Relaxed structures from a DFT study of Re on Si's site in Si3N4 (P31c)

They can include metastable forms and reference structures, such as a clean host or a free molecule. Learned potentials proposed many of the starting structures, and made any amorphous part.

A periodic cell (N48ReSi35, charge -1), relaxed in DD-RSH-CAM:
84
Lattice="3.8763 -6.7139 5.6197 -7.7525 0 5.6197 -3.8763 -6.7139 -5.6197" pbc="T T T"
N -3.875 -6.737 -3.993
N -2.712 -8.877 -2.633
N -6.341 -6.686 -2.585
N -2.562 -4.632 -2.611
N -5.037 -9.341 -1.285
N -8.8 -6.389 -1.256
N -1.017 -6.366 -1.272
N -1.157 -2.632 -1.27
Si -3.535 -8.433 -1.157
N -3.882 -6.704 -1.192
Si -5.51 -6.135 -1.156
Si -2.562 -5.59 -1.171
N -5.649 -4.403 -1.167
Re -1.033 -10.22 0.008
Si -6.174 -9.592 -0.002
Si -7.981 -7.262 0.009
Si -0.218 -7.182 0.021
Si -5.235 -3.263 0.041
Si -2.315 -2.885 0.006
N -2.622 -8.797 0.191
N -6.332 -6.763 0.221
N -2.697 -4.568 0.208
N -5.58 -9.028 1.545
N -8.785 -7.014 1.54
N -1.053 -7.004 1.532
N -1.702 -2.313 1.534
Si -2.566 -7.87 1.591
Si -10.317 -7.847 1.633
Si -5.504 -7.293 1.649
Si -3.564 -5.022 1.644
N -5.022 -4.078 1.558
Si -1.637 -0.576 1.641
Si 0.281 -11.75 1.688
N -3.884 -6.712 1.651
N -1.142 -10.879 1.836
N -0.049 -4.503 2.436
N -3.891 -11.187 2.54
N -7.731 -4.471 2.497
Si 1.512 -3.847 2.735
Si -4.104 -12.865 2.831
Si -5.229 -10.153 2.815
Si -0.242 -6.182 2.81
Si -7.975 -6.149 2.816
Si -6.172 -3.817 2.81
Si -9.078 -3.445 2.812
Si -1.355 -3.444 2.806
Si -2.348 -10.521 2.919
N -6.51 -11.313 3.017
N -2.682 -8.829 3.034
N 1.359 -6.81 3.014
N -6.327 -6.673 3.031
N -2.633 -4.602 3.026
N -6.557 -2.137 3.017
N 2.146 -4.553 4.118
N -4.984 -9.349 4.345
N -5.555 -4.382 4.328
Si -6.478 -12.305 4.438
Si -3.545 -8.389 4.45
N -1.035 -6.4 4.355
Si 2.233 -6.199 4.391
Si -7.436 -1.714 4.449
N -3.88 -6.697 4.465
Si -5.505 -6.112 4.458
Si -2.563 -5.579 4.453
N -0.011 -8.949 5.333
N -7.583 -8.791 5.28
N -3.869 -2.224 5.308
Si -6.121 -9.571 5.616
Si -0.228 -7.262 5.63
Si -5.211 -3.26 5.598
N -6.684 -11.237 5.795
N -2.614 -8.787 5.844
N 1.424 -6.76 5.821
N -2.688 -4.561 5.832
N -6.483 -2.104 5.815
N -6.318 -6.645 5.867
N -5.506 -9.034 7.144
N -5.051 -4.082 7.106
N -1.03 -7.003 7.167
Si -2.567 -7.812 7.27
Si -5.515 -7.292 7.254
N -3.887 -6.696 7.276
Si -3.588 -4.993 7.259
N -3.879 -6.746 10.06

A periodic cell (N48ReSi35, charge -2, net moment 1 μB), relaxed in DD-RSH-CAM:
84
Lattice="3.8763 -6.7139 5.6197 -7.7525 0 5.6197 -3.8763 -6.7139 -5.6197" pbc="T T T"
Si -5.464 -7.025 -3.976
N -3.722 -6.851 -4.005
N -2.618 -8.9 -2.581
N -2.61 -4.584 -2.621
N -6.414 -6.817 -2.503
N -1.744 -11.271 -1.321
N -4.998 -9.328 -1.275
N -1.023 -6.342 -1.278
N -5.587 -4.364 -1.318
N -1.15 -2.623 -1.273
Si -3.518 -8.39 -1.177
N -3.886 -6.674 -1.215
N -8.81 -6.382 -1.242
Si -5.526 -6.098 -1.198
Si -2.575 -5.549 -1.169
Si -6.14 -9.586 -0.006
Si -7.947 -7.262 -0.005
Si -0.234 -7.15 0.035
Si -5.243 -3.281 -0.038
Si -2.299 -2.809 0.043
N -2.604 -8.677 0.19
N -6.316 -6.714 0.22
N -2.676 -4.528 0.209
Re -1.149 -10.133 0.296
N -5.556 -9.014 1.541
N -8.722 -7.057 1.544
N -1.055 -6.929 1.545
N -5.042 -4.083 1.512
N -1.673 -2.234 1.546
Si -10.225 -7.942 1.642
Si -2.56 -7.819 1.63
Si -5.489 -7.271 1.636
Si -3.555 -4.982 1.632
Si 0.327 -11.866 1.679
N -1.367 -11.779 1.717
N -3.879 -6.669 1.657
N -3.875 -11.197 2.494
N -7.742 -4.473 2.5
N -0.009 -4.463 2.488
Si -2.232 -10.55 2.611
Si -4.103 -12.876 2.838
Si -5.191 -10.158 2.81
Si -7.96 -6.158 2.815
Si -0.228 -6.135 2.82
Si -6.169 -3.822 2.791
Si -9.086 -3.428 2.813
Si -1.338 -3.384 2.784
Si 1.575 -3.874 2.85
N -6.492 -11.313 3.015
N -2.713 -8.836 3.006
N 1.383 -6.762 2.984
N -6.317 -6.673 3.029
N -2.618 -4.571 3.019
N -6.554 -2.146 3.01
N -1.032 -6.398 4.35
N -5.525 -4.391 4.311
Si -6.486 -12.305 4.436
N -5.027 -9.347 4.354
Si -3.553 -8.417 4.431
Si 2.22 -6.219 4.402
Si -5.487 -6.119 4.444
Si -2.554 -5.572 4.436
N -3.868 -6.704 4.46
Si -7.419 -1.724 4.458
N -0.025 -8.961 5.314
N -3.84 -2.233 5.313
N -7.661 -8.788 5.369
Si -6.167 -9.569 5.638
Si -0.236 -7.287 5.622
Si -5.171 -3.294 5.606
N -6.704 -11.241 5.803
N -2.623 -8.808 5.824
N 1.415 -6.866 5.757
N -6.314 -6.649 5.846
N -2.678 -4.557 5.824
N -6.442 -2.156 5.803
N -5.495 -9.022 7.139
N -5.026 -4.099 7.147
Si -5.503 -7.28 7.237
N -1.038 -7.012 7.159
Si -2.56 -7.832 7.252
N -3.871 -6.704 7.262
Si -3.557 -5.004 7.257
N -3.878 -6.754 10.056

A periodic cell (N48ReSi35, charge -3, net moment 2 μB), relaxed in DD-RSH-CAM:
84
Lattice="3.8763 -6.7139 5.6197 -7.7525 0 5.6197 -3.8763 -6.7139 -5.6197" pbc="T T T"
Si -5.476 -6.996 -3.978
N -3.727 -6.837 -4.002
N -2.639 -8.9 -2.588
N -2.618 -4.594 -2.599
N -6.438 -6.841 -2.486
N -1.663 -11.259 -1.405
N -5.009 -9.334 -1.274
N -1.037 -6.342 -1.273
N -5.59 -4.362 -1.303
N -1.165 -2.625 -1.273
Si -3.524 -8.403 -1.169
N -3.896 -6.682 -1.204
N -8.828 -6.38 -1.236
Si -5.536 -6.098 -1.202
Si -2.583 -5.557 -1.159
Si -6.148 -9.585 -0.001
Si -7.954 -7.256 -0.007
Si -0.248 -7.217 0.009
Si -5.261 -3.273 -0.03
Si -2.313 -2.808 0.046
N -2.651 -8.705 0.219
N -6.324 -6.711 0.223
N -2.69 -4.527 0.215
Re -1.21 -10.183 0.426
N -5.575 -9.011 1.549
N -8.725 -7.062 1.545
N -1.062 -6.954 1.532
N -5.055 -4.078 1.518
N -1.683 -2.232 1.544
Si -10.24 -7.93 1.643
Si -5.497 -7.267 1.641
Si -3.568 -4.984 1.636
N -1.416 -11.847 1.746
Si 0.287 -11.829 1.706
Si -2.566 -7.845 1.653
N -3.887 -6.667 1.665
N -3.872 -11.182 2.527
N -7.764 -4.468 2.499
N -0.015 -4.467 2.485
Si -2.206 -10.504 2.627
Si -4.11 -12.859 2.849
Si -5.193 -10.149 2.83
Si -7.979 -6.156 2.819
Si -0.24 -6.146 2.803
Si 1.583 -3.87 2.83
Si -6.192 -3.82 2.787
Si -9.117 -3.427 2.809
Si -1.342 -3.384 2.78
N -6.494 -11.318 3.012
N 1.362 -6.777 2.983
N -6.329 -6.654 3.026
N -2.628 -4.568 3.02
N -6.568 -2.142 3.012
N -2.777 -8.806 3.053
N -1.047 -6.395 4.343
N -5.548 -4.381 4.306
Si -6.51 -12.3 4.445
N -5.061 -9.346 4.378
Si 2.213 -6.192 4.381
Si -2.569 -5.569 4.438
Si -3.603 -8.405 4.463
N -3.894 -6.684 4.483
Si -5.512 -6.109 4.452
Si -7.438 -1.721 4.46
N -7.706 -8.811 5.235
N -0.041 -8.955 5.326
N -3.846 -2.227 5.304
Si -6.253 -9.562 5.63
Si -0.245 -7.276 5.619
Si -5.181 -3.28 5.592
N 1.404 -6.857 5.738
N -6.728 -11.252 5.814
N -2.644 -8.802 5.841
N -6.338 -6.658 5.842
N -2.682 -4.555 5.826
N -6.452 -2.147 5.8
N -5.539 -9.026 7.134
N -5.033 -4.089 7.116
Si -5.529 -7.289 7.233
N -1.05 -6.998 7.16
Si -2.573 -7.82 7.26
N -3.893 -6.701 7.268
Si -3.57 -4.998 7.261
N -3.892 -6.759 10.052

A periodic cell (N48ReSi35, charge -4, net moment 1 μB), relaxed in DD-RSH-CAM:
84
Lattice="3.8763 -6.7139 5.6197 -7.7525 0 5.6197 -3.8763 -6.7139 -5.6197" pbc="T T T"
N -3.708 -6.756 -4.069
Si -5.445 -6.945 -3.979
N -2.666 -8.867 -2.625
N -2.619 -4.589 -2.619
N -6.429 -6.868 -2.49
N -1.725 -11.225 -1.374
N -4.99 -9.336 -1.265
N -8.812 -6.505 -1.295
N -1.041 -6.396 -1.277
N -5.624 -4.352 -1.251
N -1.151 -2.614 -1.267
Si -3.522 -8.362 -1.194
N -3.915 -6.657 -1.24
Si -5.543 -6.087 -1.217
Si -2.584 -5.557 -1.196
Si -6.127 -9.593 0.012
Si -7.937 -7.28 -0.018
Si -0.29 -7.331 0.022
Si -5.265 -3.259 -0.004
Si -2.297 -2.809 0.049
N -2.594 -8.575 0.152
N -6.312 -6.721 0.217
N -2.684 -4.532 0.204
Re -1.373 -10.277 0.566
Si 0.306 -11.683 1.535
N -8.696 -7.082 1.538
N -5.039 -4.061 1.54
N -1.666 -2.23 1.543
N -5.558 -9.009 1.557
Si -10.248 -7.879 1.616
Si -5.49 -7.261 1.641
N -1.054 -6.964 1.558
Si -3.554 -4.979 1.635
Si -2.562 -7.845 1.654
N -3.886 -6.656 1.673
N -1.493 -11.859 1.83
N -7.747 -4.476 2.537
N -0.013 -4.459 2.478
N -3.912 -11.189 2.621
Si -2.252 -10.499 2.713
Si -4.097 -12.892 2.844
Si -7.979 -6.167 2.823
Si -0.22 -6.141 2.803
Si -6.184 -3.818 2.808
Si 1.573 -3.842 2.838
Si -9.11 -3.439 2.818
Si -1.334 -3.373 2.78
Si -5.216 -10.131 2.867
N -6.505 -11.311 3.037
N 1.385 -6.762 2.986
N -6.324 -6.658 3.025
N -2.62 -4.559 3.026
N -6.557 -2.137 3.014
N -2.809 -8.774 3.075
N -1.035 -6.384 4.344
N -5.553 -4.388 4.329
N -5.089 -9.266 4.374
Si 2.243 -6.154 4.389
Si -2.56 -5.558 4.445
Si -6.41 -12.31 4.466
Si -3.623 -8.369 4.479
N -3.896 -6.652 4.5
Si -5.531 -6.122 4.468
Si -7.428 -1.696 4.456
N -0.033 -8.956 5.335
N -3.827 -2.253 5.319
N -7.723 -8.968 5.42
Si -0.222 -7.271 5.611
Si -5.18 -3.281 5.606
Si -6.199 -9.647 5.671
N 1.427 -6.856 5.728
N -6.217 -11.357 5.845
N -2.647 -8.786 5.845
N -6.364 -6.722 5.83
N -2.662 -4.56 5.846
N -6.441 -2.133 5.793
N -1.04 -6.995 7.142
N -5.031 -4.087 7.132
N -5.491 -9.027 7.156
Si -5.529 -7.303 7.233
Si -2.57 -7.811 7.264
N -3.892 -6.695 7.266
Si -3.565 -4.996 7.28
N -3.86 -6.724 10.041

A periodic cell (N48ReSi35, charge -5), relaxed in DD-RSH-CAM:
84
Lattice="3.8763 -6.7139 5.6197 -7.7525 0 5.6197 -3.8763 -6.7139 -5.6197" pbc="T T T"
N -3.723 -6.723 -4.097
Si -5.454 -6.906 -3.967
N -2.695 -8.847 -2.665
N -2.614 -4.577 -2.622
N -6.444 -6.872 -2.477
N -1.698 -11.183 -1.39
N -5.02 -9.325 -1.29
N -3.922 -6.636 -1.28
N -8.816 -6.5 -1.286
N -1.027 -6.374 -1.286
N -1.157 -2.602 -1.268
Si -3.561 -8.341 -1.241
Si -5.545 -6.075 -1.213
Si -2.579 -5.552 -1.205
N -5.627 -4.347 -1.212
Si -6.131 -9.584 0.008
Si -7.929 -7.271 -0.013
Si -0.257 -7.303 0.009
Si -5.261 -3.249 0.019
Si -2.303 -2.816 0.049
N -2.641 -8.577 0.069
N -6.304 -6.725 0.217
N -2.682 -4.535 0.199
Re -1.421 -10.231 0.624
Si 0.273 -11.626 1.536
N -8.701 -7.067 1.535
N -1.012 -6.964 1.54
N -1.671 -2.228 1.533
N -5.565 -9.012 1.555
Si -2.313 -8.151 1.646
Si -10.264 -7.845 1.595
Si -5.435 -7.258 1.636
Si -3.549 -5.044 1.626
N -5.024 -4.055 1.552
N -3.851 -6.697 1.671
N -1.504 -11.84 1.891
N -7.743 -4.458 2.526
N -0.011 -4.452 2.477
N -3.92 -11.182 2.642
Si -2.249 -10.483 2.754
Si -7.967 -6.154 2.813
Si -0.218 -6.138 2.791
Si -6.178 -3.805 2.802
Si 1.573 -3.818 2.829
Si -9.113 -3.425 2.812
Si -1.347 -3.376 2.766
Si -4.101 -12.878 2.854
Si -5.218 -10.117 2.874
N -6.507 -11.302 3.032
N 1.395 -6.736 2.992
N -6.315 -6.648 3.015
N -2.62 -4.567 3.013
N -6.557 -2.121 3.018
N -2.808 -8.796 3.15
N -1.028 -6.378 4.341
N -5.553 -4.37 4.326
N -5.107 -9.247 4.382
Si 2.247 -6.111 4.391
Si -2.557 -5.558 4.43
Si -6.41 -12.293 4.47
Si -3.64 -8.361 4.51
N -3.894 -6.644 4.515
Si -5.519 -6.105 4.452
Si -7.438 -1.678 4.451
N -0.032 -8.938 5.341
N -3.832 -2.244 5.315
N -7.728 -8.932 5.393
Si -0.217 -7.253 5.614
Si -5.186 -3.262 5.6
Si -6.234 -9.627 5.668
N 1.425 -6.811 5.735
N -6.229 -11.335 5.839
N -6.341 -6.686 5.825
N -2.659 -4.554 5.834
N -6.447 -2.114 5.781
N -2.652 -8.78 5.872
N -1.04 -6.977 7.144
N -5.03 -4.069 7.122
N -5.504 -9.008 7.156
Si -5.529 -7.284 7.234
Si -2.567 -7.794 7.273
N -3.889 -6.68 7.271
Si -3.563 -4.98 7.272
N -3.863 -6.705 10.037

A periodic cell (N48ReSi35, charge -3), relaxed in DD-RSH-CAM:
84
Lattice="3.8763 -6.7139 5.6197 -7.7525 0 5.6197 -3.8763 -6.7139 -5.6197" pbc="T T T"
Si -5.474 -7.009 -3.961
N -3.724 -6.817 -4.025
N -2.627 -8.89 -2.588
N -2.62 -4.588 -2.617
N -6.444 -6.88 -2.464
N -1.729 -11.253 -1.324
N -5 -9.336 -1.275
N -1.021 -6.326 -1.281
N -5.588 -4.372 -1.309
N -1.151 -2.624 -1.277
Si -3.505 -8.411 -1.154
N -3.885 -6.689 -1.208
N -8.816 -6.382 -1.239
Si -5.528 -6.107 -1.204
Si -2.582 -5.552 -1.178
Si -6.141 -9.586 -0.006
Si -7.944 -7.259 -0.007
Si -0.235 -7.148 0.025
Si -5.248 -3.29 -0.039
Si -2.301 -2.807 0.042
N -2.604 -8.735 0.202
N -6.314 -6.713 0.228
N -2.679 -4.53 0.205
Re -0.997 -10.194 0.35
N -5.563 -9.015 1.543
N -8.715 -7.06 1.544
N -1.053 -6.923 1.535
N -5.04 -4.085 1.518
N -1.673 -2.239 1.545
Si -10.24 -7.913 1.64
Si -2.541 -7.851 1.612
Si -5.482 -7.272 1.637
Si -3.551 -4.992 1.627
Si 0.229 -11.787 1.689
N -3.869 -6.68 1.652
N -1.466 -11.891 1.787
N -3.869 -11.191 2.507
N -7.746 -4.467 2.496
N -0.005 -4.46 2.489
Si -2.193 -10.54 2.579
Si -4.096 -12.871 2.846
Si -5.181 -10.158 2.812
Si -7.962 -6.152 2.811
Si -0.225 -6.135 2.812
Si -6.172 -3.819 2.791
Si -9.104 -3.432 2.808
Si -1.337 -3.383 2.783
Si 1.58 -3.863 2.86
N -6.488 -11.313 3.007
N -2.719 -8.829 3.007
N 1.385 -6.757 2.983
N -6.313 -6.663 3.028
N -2.616 -4.574 3.015
N -6.551 -2.141 3.009
N -5.018 -9.339 4.35
N -1.031 -6.398 4.346
N -5.53 -4.383 4.314
Si -6.488 -12.299 4.436
Si -3.55 -8.414 4.424
Si 2.22 -6.198 4.405
Si -5.487 -6.113 4.447
Si -2.553 -5.572 4.432
N -3.868 -6.698 4.462
Si -7.424 -1.716 4.456
N -0.03 -8.966 5.318
N -7.645 -8.764 5.327
N -3.842 -2.233 5.315
Si -6.17 -9.56 5.624
Si -0.234 -7.289 5.618
Si -5.177 -3.284 5.611
N 1.418 -6.888 5.742
N -6.692 -11.23 5.784
N -2.623 -8.806 5.824
N -2.68 -4.557 5.82
N -6.446 -2.145 5.802
N -6.313 -6.632 5.852
N -5.49 -9.017 7.134
N -5.026 -4.093 7.147
Si -2.558 -7.827 7.249
Si -5.504 -7.278 7.237
N -1.037 -7.006 7.156
N -3.871 -6.7 7.258
Si -3.557 -4.999 7.256
N -3.881 -6.748 10.042

A periodic cell (N48ReSi35, charge -5, net moment 2 μB), relaxed in DD-RSH-CAM:
84
Lattice="3.8763 -6.7139 5.6197 -7.7525 0 5.6197 -3.8763 -6.7139 -5.6197" pbc="T T T"
N -3.714 -6.756 -4.102
Si -5.451 -6.911 -3.949
N -2.686 -8.854 -2.639
N -2.605 -4.595 -2.629
N -6.457 -6.914 -2.459
N -1.706 -11.182 -1.396
N -5.006 -9.334 -1.281
N -3.924 -6.644 -1.257
N -8.824 -6.532 -1.304
N -1.039 -6.383 -1.277
N -1.153 -2.604 -1.273
Si -3.543 -8.354 -1.2
Si -5.549 -6.064 -1.234
Si -2.587 -5.552 -1.212
N -5.656 -4.332 -1.213
Si -6.126 -9.587 0.008
Si -7.932 -7.274 -0.023
Si -0.263 -7.323 0.002
Si -5.266 -3.238 0.005
Si -2.296 -2.808 0.044
N -2.663 -8.586 0.154
N -6.309 -6.713 0.217
N -2.688 -4.529 0.196
Re -1.285 -10.278 0.609
Si 0.279 -11.667 1.504
N -8.693 -7.083 1.537
N -1.04 -6.974 1.544
N -5.031 -4.04 1.548
N -1.674 -2.232 1.535
N -5.564 -9.004 1.555
Si -10.257 -7.866 1.604
Si -2.554 -7.864 1.637
Si -5.485 -7.254 1.638
Si -3.554 -4.977 1.629
N -3.882 -6.649 1.675
N -1.477 -11.883 1.987
N -7.742 -4.464 2.536
N -0.016 -4.455 2.467
N -3.927 -11.197 2.633
Si -2.269 -10.511 2.716
Si -7.983 -6.157 2.818
Si -0.213 -6.14 2.795
Si -6.184 -3.804 2.808
Si 1.57 -3.824 2.831
Si -9.118 -3.433 2.806
Si -1.339 -3.37 2.769
Si -4.1 -12.899 2.851
Si -5.215 -10.122 2.873
N -6.505 -11.301 3.036
N 1.395 -6.74 3.003
N -6.321 -6.643 3.023
N -2.621 -4.559 3.021
N -6.56 -2.124 3.011
N -2.809 -8.768 3.07
N -1.032 -6.374 4.338
N -5.547 -4.377 4.324
N -5.078 -9.25 4.369
Si 2.259 -6.1 4.417
Si -2.556 -5.552 4.442
Si -6.394 -12.294 4.477
Si -3.62 -8.363 4.472
N -3.891 -6.643 4.5
Si -5.524 -6.111 4.466
Si -7.433 -1.677 4.453
N -7.68 -8.924 5.302
N -0.028 -8.936 5.337
N -3.826 -2.249 5.319
Si -0.213 -7.248 5.613
Si -5.18 -3.27 5.601
Si -6.207 -9.652 5.663
N -6.11 -11.356 5.836
N -2.646 -8.764 5.847
N 1.426 -6.809 5.75
N -6.353 -6.68 5.842
N -2.66 -4.553 5.844
N -6.444 -2.13 5.784
N -1.044 -6.984 7.137
N -5.031 -4.071 7.124
N -5.5 -9.008 7.153
Si -5.53 -7.286 7.243
Si -2.571 -7.795 7.264
N -3.891 -6.68 7.266
Si -3.566 -4.981 7.283
N -3.855 -6.705 10.035

A periodic cell (N48ReSi35, charge -4, net moment 3 μB), relaxed in DD-RSH-CAM:
84
Lattice="3.8763 -6.7139 5.6197 -7.7525 0 5.6197 -3.8763 -6.7139 -5.6197" pbc="T T T"
Si -5.452 -6.955 -3.964
N -3.714 -6.771 -4.049
N -2.662 -8.875 -2.603
N -2.615 -4.584 -2.596
N -6.434 -6.883 -2.47
N -1.672 -11.238 -1.391
N -5.005 -9.335 -1.27
N -8.81 -6.484 -1.281
N -1.039 -6.376 -1.272
N -5.621 -4.354 -1.26
N -1.153 -2.615 -1.266
Si -3.537 -8.372 -1.174
N -3.908 -6.659 -1.226
Si -5.54 -6.089 -1.208
Si -2.581 -5.555 -1.178
Si -6.134 -9.592 0.011
Si -7.939 -7.277 -0.01
Si -0.252 -7.289 0.005
Si -5.261 -3.261 -0.012
Si -2.299 -2.808 0.05
N -2.677 -8.623 0.205
N -6.314 -6.719 0.226
N -2.682 -4.529 0.215
Re -1.282 -10.236 0.523
N -8.703 -7.079 1.545
N -1.048 -6.971 1.541
N -5.044 -4.06 1.537
N -1.668 -2.232 1.545
Si 0.269 -11.69 1.621
N -5.566 -9.011 1.558
Si -10.251 -7.886 1.632
Si -5.491 -7.264 1.648
Si -3.56 -4.974 1.64
Si -2.57 -7.835 1.659
N -3.889 -6.648 1.686
N -1.465 -11.87 1.846
N -7.753 -4.47 2.524
N -0.007 -4.463 2.486
N -3.899 -11.199 2.579
Si -2.252 -10.513 2.681
Si -4.094 -12.893 2.848
Si -7.98 -6.161 2.823
Si -0.224 -6.147 2.798
Si -6.188 -3.816 2.804
Si 1.584 -3.849 2.841
Si -9.114 -3.431 2.815
Si -1.332 -3.378 2.782
Si -5.202 -10.142 2.856
N -6.491 -11.321 3.027
N 1.38 -6.768 2.986
N -6.325 -6.651 3.03
N -2.619 -4.562 3.026
N -6.56 -2.137 3.016
N -2.791 -8.788 3.067
N -1.036 -6.391 4.34
N -5.546 -4.38 4.323
N -5.062 -9.301 4.373
Si 2.238 -6.172 4.384
Si -2.558 -5.564 4.444
Si -6.428 -12.316 4.461
Si -3.61 -8.386 4.472
N -3.89 -6.666 4.497
Si -5.516 -6.112 4.463
Si -7.429 -1.704 4.463
N -0.03 -8.953 5.33
N -7.687 -8.888 5.271
N -3.832 -2.248 5.317
Si -6.224 -9.629 5.648
Si -0.224 -7.27 5.614
Si -5.179 -3.278 5.607
N 1.423 -6.846 5.738
N -6.345 -11.345 5.835
N -2.641 -8.789 5.847
N -6.345 -6.676 5.843
N -2.664 -4.561 5.841
N -6.444 -2.138 5.802
N -5.517 -9.024 7.145
N -1.038 -6.999 7.148
N -5.027 -4.086 7.13
Si -5.524 -7.297 7.232
Si -2.566 -7.814 7.264
N -3.888 -6.698 7.268
Si -3.562 -4.997 7.277
N -3.867 -6.738 10.044

A periodic cell (N48ReSi35, charge -4, net moment 3 μB), relaxed in HSE06:
84
Lattice="3.8763 -6.7139 5.6197 -7.7525 0 5.6197 -3.8763 -6.7139 -5.6197" pbc="T T T"
Si -5.452 -6.961 -3.964
N -3.712 -6.77 -4.049
N -2.65 -8.868 -2.598
N -2.625 -4.577 -2.595
N -6.436 -6.895 -2.469
N -1.669 -11.225 -1.384
N -4.998 -9.338 -1.27
N -8.81 -6.487 -1.284
N -1.04 -6.372 -1.273
N -5.63 -4.354 -1.268
N -1.152 -2.617 -1.271
Si -3.534 -8.372 -1.174
N -3.908 -6.658 -1.224
Si -5.542 -6.09 -1.212
Si -2.583 -5.551 -1.178
Si -6.127 -9.594 0.009
Si -7.936 -7.277 -0.015
Si -0.255 -7.29 0.001
Si -5.267 -3.265 -0.017
Si -2.298 -2.81 0.045
N -2.678 -8.633 0.209
N -6.313 -6.708 0.228
N -2.675 -4.532 0.221
Re -1.285 -10.233 0.524
N -8.698 -7.086 1.542
N -1.049 -6.968 1.537
N -5.041 -4.059 1.534
N -1.666 -2.233 1.539
Si 0.271 -11.684 1.612
N -5.567 -9.009 1.558
Si -10.248 -7.888 1.632
Si -5.491 -7.262 1.648
Si -3.558 -4.975 1.644
Si -2.565 -7.839 1.664
N -3.886 -6.651 1.69
N -1.468 -11.876 1.845
N -7.754 -4.472 2.513
N -0.002 -4.46 2.48
N -3.903 -11.197 2.576
Si -2.251 -10.506 2.668
Si -4.093 -12.895 2.842
Si -7.98 -6.165 2.82
Si -0.224 -6.145 2.797
Si -6.186 -3.816 2.8
Si 1.59 -3.841 2.841
Si -9.118 -3.43 2.809
Si -1.332 -3.373 2.779
Si -5.209 -10.141 2.856
N -6.501 -11.317 3.036
N 1.378 -6.772 2.997
N -6.326 -6.662 3.036
N -2.623 -4.554 3.032
N -6.552 -2.135 3.022
N -2.787 -8.785 3.075
N -1.037 -6.389 4.339
N -5.546 -4.384 4.32
N -5.066 -9.302 4.375
Si 2.238 -6.164 4.392
Si -2.559 -5.562 4.446
Si -6.427 -12.317 4.466
Si -3.614 -8.386 4.479
N -3.891 -6.665 4.504
Si -5.519 -6.115 4.468
Si -7.429 -1.705 4.465
N -0.033 -8.957 5.316
N -7.696 -8.892 5.252
N -3.828 -2.251 5.307
Si -6.231 -9.632 5.647
Si -0.226 -7.271 5.61
Si -5.179 -3.28 5.602
N 1.421 -6.847 5.74
N -6.32 -11.35 5.843
N -2.655 -4.564 5.848
N -6.451 -2.145 5.807
N -2.649 -8.795 5.854
N -6.353 -6.668 5.85
N -5.518 -9.021 7.14
N -1.041 -7.001 7.144
N -5.025 -4.083 7.129
Si -5.528 -7.294 7.237
Si -2.568 -7.814 7.268
N -3.89 -6.697 7.274
Si -3.562 -4.996 7.281
N -3.867 -6.737 10.05
